Relaxed structures: LiO

One point defect at a time was put into LiO: Li vacancy; O vacancy; H interstitial. The perfect cell has 32 atoms. Its lattice was held, and the atoms relaxed.

LiO (P42/mnm), relaxed in r2SCAN:
{"group": "P4_2/mnm", "cell": {"a": 4.728, "c": 3.437}, "sites": [["Li", "4g", 0.2365, 0.7635, 0], ["O", "4f", 0.1129, 0.8871, 0.5]]}

LiO (P42/mnm), relaxed in r2SCAN+D3(BJ):
{"group": "P4_2/mnm", "cell": {"a": 4.657, "c": 3.445}, "sites": [["Li", "4g", 0.2343, 0.7657, 0], ["O", "4f", 0.1146, 0.8854, 0.5]]}

A neutral Li vacancy in LiO (P42/mnm), 32-atom cell, spin-polarized, relaxed in r2SCAN:
{"group": "Fmm2", "cell": {"a": 6.874, "b": 13.374, "c": 13.374}, "sites": [["Li", "4a", 0, 0, 0.4047], ["Li", "4a", 0, 0, 0.6206], ["Li", "4a", 0, 0, 0.8869], ["Li", "8c", 0, 0.2461, 0.6259], ["Li", "8c", 0, 0.2498, 0.8653], ["Li", "16e", 0.242, 0.1302, 0.006], ["Li", "16e", 0.2478, 0.1175, 0.7433], ["O", "8b", 0.25, 0.25, 0.1868], ["O", "8b", 0.25, 0.25, 0.2994], ["O", "8c", 0, 0.0507, 0.2578], ["O", "8c", 0, 0.0563, 0.7527], ["O", "8c", 0, 0.1883, 0.4957], ["O", "8c", 0, 0.1988, 0.9964], ["O", "8d", 0.2425, 0, 0.5595], ["O", "8d", 0.2477, 0, 0.9471]]}

A neutral Li vacancy in LiO (P42/mnm), 32-atom cell, spin-polarized, relaxed in PBEsol:
{"group": "Fmm2", "cell": {"a": 6.882, "b": 13.4, "c": 13.4}, "sites": [["Li", "4a", 0, 0, 0.1156], ["Li", "4a", 0, 0, 0.381], ["Li", "4a", 0, 0, 0.6031], ["Li", "8c", 0, 0.2467, 0.3717], ["Li", "8c", 0, 0.2479, 0.6352], ["Li", "16e", 0.2423, 0.1318, 0.9942], ["Li", "16e", 0.2481, 0.116, 0.756], ["O", "8b", 0.25, 0.25, 0.2003], ["O", "8b", 0.25, 0.25, 0.3118], ["O", "8c", 0, 0.0524, 0.7402], ["O", "8c", 0, 0.056, 0.2489], ["O", "8c", 0, 0.1883, 0.5029], ["O", "8c", 0, 0.1998, 0.003], ["O", "8d", 0.2448, 0, 0.4424], ["O", "8d", 0.2483, 0, 0.0522]]}

A neutral Li vacancy in LiO (P42/mnm), 32-atom cell, spin-polarized, relaxed in r2SCAN+D3(BJ):
{"group": "Fmm2", "cell": {"a": 6.89, "b": 13.172, "c": 13.172}, "sites": [["Li", "4a", 0, 0, 0.4061], ["Li", "4a", 0, 0, 0.6216], ["Li", "4a", 0, 0, 0.8901], ["Li", "8c", 0, 0.2458, 0.6256], ["Li", "8c", 0, 0.2492, 0.8627], ["Li", "16e", 0.2422, 0.1314, 0.0073], ["Li", "16e", 0.2485, 0.1162, 0.7411], ["O", "8b", 0.25, 0.25, 0.1837], ["O", "8b", 0.25, 0.25, 0.2979], ["O", "8c", 0, 0.0515, 0.2578], ["O", "8c", 0, 0.0572, 0.7546], ["O", "8c", 0, 0.1871, 0.4942], ["O", "8c", 0, 0.1983, 0.9952], ["O", "8d", 0.2446, 0, 0.5639], ["O", "8d", 0.248, 0, 0.9498]]}

A neutral O vacancy in LiO (P42/mnm), 32-atom cell, relaxed in r2SCAN:
{"group": "Fmmm", "cell": {"a": 6.874, "b": 13.374, "c": 13.374}, "sites": [["Li", "8h", 0, 0.1306, 0.5], ["Li", "8h", 0, 0.1358, 0], ["Li", "16j", 0.25, 0.25, 0.1323], ["Li", "16m", 0, 0.1173, 0.2596], ["Li", "16n", 0.2275, 0, 0.1082], ["O", "4a", 0, 0, 0], ["O", "8i", 0, 0, 0.443], ["O", "16k", 0.25, 0.0563, 0.25], ["O", "16m", 0, 0.2472, 0.1936], ["O", "16o", 0.2499, 0.1934, 0]]}

A neutral O vacancy in LiO (P42/mnm), 32-atom cell, relaxed in PBEsol:
{"group": "Fmm2", "cell": {"a": 6.882, "b": 13.4, "c": 13.4}, "sites": [["Li", "8b", 0.25, 0.25, 0.1155], ["Li", "8b", 0.25, 0.25, 0.3809], ["Li", "8c", 0, 0.1169, 0.0078], ["Li", "8c", 0, 0.1169, 0.4886], ["Li", "8c", 0, 0.1311, 0.2482], ["Li", "8c", 0, 0.136, 0.7482], ["Li", "8d", 0.2277, 0, 0.6403], ["Li", "8d", 0.2277, 0, 0.856], ["O", "4a", 0, 0, 0.1916], ["O", "4a", 0, 0, 0.3047], ["O", "4a", 0, 0, 0.7482], ["O", "8c", 0, 0.2472, 0.5542], ["O", "8c", 0, 0.2472, 0.9423], ["O", "16e", 0.2496, 0.1938, 0.7482], ["O", "16e", 0.25, 0.0558, 0.4982]]}

A neutral O vacancy in LiO (P42/mnm), 32-atom cell, relaxed in r2SCAN+D3(BJ):
{"group": "Fmmm", "cell": {"a": 6.89, "b": 13.172, "c": 13.172}, "sites": [["Li", "8h", 0, 0.1316, 0.5], ["Li", "8h", 0, 0.1371, 0], ["Li", "16j", 0.25, 0.25, 0.1333], ["Li", "16m", 0, 0.1163, 0.261], ["Li", "16n", 0.2263, 0, 0.1073], ["O", "4a", 0, 0, 0], ["O", "8i", 0, 0, 0.4421], ["O", "16k", 0.25, 0.0571, 0.25], ["O", "16m", 0, 0.2467, 0.1928], ["O", "16o", 0.25, 0.1926, 0]]}

A neutral H interstitial in LiO (P42/mnm), 32-atom cell, spin-polarized, relaxed in r2SCAN:
33
Lattice="0 0 6.8742 4.7285 4.7285 3.4371 -4.7285 4.7285 -3.4371" pbc="T T T"
O -4.216 5.231 -1.719
Li -3.604 5.824 -0.073
O -1.825 1.839 -0.016
O -2.882 2.903 0.014
Li -1.083 3.63 0.002
O -1.859 6.54 -0.005
Li -1.238 1.248 1.719
Li -3.454 3.596 1.719
Li 1.771 3.648 1.719
O -0.569 4.289 1.719
O 0.562 5.19 1.719
O -3.898 5.529 1.719
Li -1.881 5.771 1.719
Li 1.226 8.193 1.719
O -2.882 2.903 3.423
O 1.795 2.865 3.434
Li -1.083 3.63 3.435
Li 1.104 5.841 3.433
O -1.859 6.54 3.442
O -1.825 1.839 3.453
Li 3.53 3.566 3.542
Li -3.604 5.824 3.51
Li -1.159 1.222 5.156
Li 1.042 2.78 5.156
O -0.416 4.16 5.156
O 4.179 4.186 5.156
O 0.439 5.301 5.156
Li -1.087 6.573 5.156
H -0.167 9.282 5.156
Li 3.53 3.566 6.77
O 1.795 2.865 6.877
Li 1.104 5.841 6.879
O 3.799 3.837 8.593

A neutral H interstitial in LiO (P42/mnm), 32-atom cell, spin-polarized, relaxed in PBEsol:
33
Lattice="0 0 6.8816 4.7375 4.7375 3.4408 -4.7375 4.7375 -3.4408" pbc="T T T"
O -4.233 5.239 -1.72
Li -3.624 5.844 -0.074
O -1.841 1.843 -0.015
O -2.894 2.897 0.015
Li -1.088 3.646 0
O -1.868 6.556 -0.003
Li -3.488 3.562 1.72
Li 1.807 3.665 1.72
O -0.577 4.295 1.72
O 0.562 5.185 1.72
O -3.917 5.551 1.72
Li -1.884 5.774 1.72
Li 1.246 8.205 1.72
O -2.894 2.897 3.426
O 1.815 2.868 3.438
Li -1.088 3.646 3.441
Li 1.091 5.831 3.44
O -1.868 6.556 3.444
O -1.841 1.843 3.456
Li 3.564 3.572 3.536
Li -3.624 5.844 3.515
Li -1.184 1.235 5.161
Li 1.034 2.834 5.161
O -0.436 4.161 5.161
O 4.196 4.197 5.161
O 0.442 5.304 5.161
Li 3.472 5.988 5.161
Li -1.073 6.559 5.161
H -0.12 9.354 5.161
Li 3.564 3.572 6.786
O 1.815 2.868 6.884
Li 1.091 5.831 6.882
O 3.836 3.847 8.602

A neutral H interstitial in LiO (P42/mnm), 32-atom cell, spin-polarized, relaxed in r2SCAN+D3(BJ) (doubtful):
33
Lattice="0 0 6.8904 4.6571 4.6571 3.4452 -4.6571 4.6571 -3.4452" pbc="T T T"
O -4.143 5.161 -1.723
Li -3.558 5.729 -0.067
O -1.793 1.801 -0.017
O -2.852 2.862 0.017
Li -1.066 3.583 0.002
O -1.82 6.436 -0.004
Li -1.23 1.24 1.723
Li -3.41 3.524 1.723
Li 1.732 3.591 1.723
O -0.553 4.191 1.723
O 0.544 5.137 1.723
O -3.833 5.456 1.723
Li -1.832 5.686 1.723
Li 1.215 8.055 1.723
O 1.766 2.83 3.444
O -2.852 2.862 3.429
Li -1.066 3.583 3.443
Li 1.077 5.739 3.442
O -1.82 6.436 3.45
O -1.793 1.801 3.463
Li 3.494 3.526 3.539
Li -3.558 5.729 3.512
Li -1.155 1.208 5.168
Li 1.026 2.765 5.168
O -0.446 4.103 5.168
O 4.11 4.119 5.168
O 0.461 5.209 5.168
Li -1.068 6.454 5.168
H -0.148 9.161 5.168
Li 3.494 3.526 6.796
O 1.766 2.83 6.892
Li 1.077 5.739 6.894
O 3.745 3.776 8.613
